Crystal record: HfPdFeGa (F-43m)

This crystal was built from HfPdNiGa (F-43m) by replacing Ni by Fe.

How was it computed?
We optimised the atoms and lattice with plane-wave r2SCAN in our DFT code, keeping the symmetry. For comparison we relaxed it with the hybrid HSE06 (our DFT code) and PBEsol (our DFT code).

Computing times, on virtual CPUs of a shared AMD EPYC server
Method | k-points | One run
r2SCAN (our DFT code) | 10×10×10 | 62 s on 1 CPU
PBEsol (our DFT code) | 10×10×10 | 35 s on 1 CPU
SCAN (VASP) | 10×10×10 | not given
rMS-RPBEl (VASP) | 10×10×10 | not given
HSE06 (our DFT code) | 8×8×8 | 78 s on 6 CPUs
RPA@PBEsol (VASP) | n/a | not given
One run is the wall time to compute the 4-atom cell from scratch, at fixed geometry with those k-points, plus any analysis of its bands, orbitals and charges, which differs between methods. The RPA's time for a cell covers about twenty starts of its program, on the primitive cell and several k-meshes, which count as one run.

r2SCAN tends to overstate a metal's moments. HSE06 tends to make a metal's bands too wide and its moments too large, so a GGA is often nearer to measurement. Bulk HfPdFeGa was computed with parallel spins. At its relaxed geometry under PBEsol, the lower of two antiparallel starts ends about 55 meV per magnetic atom lower, so the moment, gap and stability given are not the ground state's. That test may not hold for r2SCAN, which finds much larger moments.

Where are the atoms?
The crystal is cubic (F-43m). Its primitive cell in extended XYZ format, in Å:
4
Lattice="0 3.119 3.119 3.119 0 3.119 3.119 3.119 0" pbc="T T T"
Fe 4.679 4.679 4.679
Ga 3.119 3.119 3.119
Pd 1.56 1.56 1.56
Hf 0 0 0

What is known of its stability?
At 0 K, PBEsol finds no imaginary vibration at the zone centre. The RPA's numerical error is about 5 meV per atom in a crystal with a clear gap and 15 in one without (40 in a magnetic metal), or at times three times that, so it doesn't resolve smaller differences. Its formation energies count from magnetic elements whose own energies can be 0.1 to 0.2 eV per atom off. In RPA@PBEsol (VASP), at the r2SCAN geometry and so with some strain energy, this crystal's formation energy from the elements is −0.467 eV/atom.

What does the calculation predict?
Property | Method and value
Formation energy (eV/atom) | r2SCAN gives −0.404, HSE06 gives −0.433, PBEsol gives −0.466
Spin moment per atom (μB) | r2SCAN gives 0.34, HSE06 gives 0.43, PBEsol gives 0.23
Volume per atom (Å³) | r2SCAN gives 15.17, HSE06 gives 15.55, PBEsol gives 14.65
Bulk modulus (GPa) | r2SCAN gives 146, HSE06 gives 137, PBEsol gives 176

It has no band gap in r2SCAN, and the states at the Fermi level are mainly Fe d and Hf d. It has none in HSE06 either.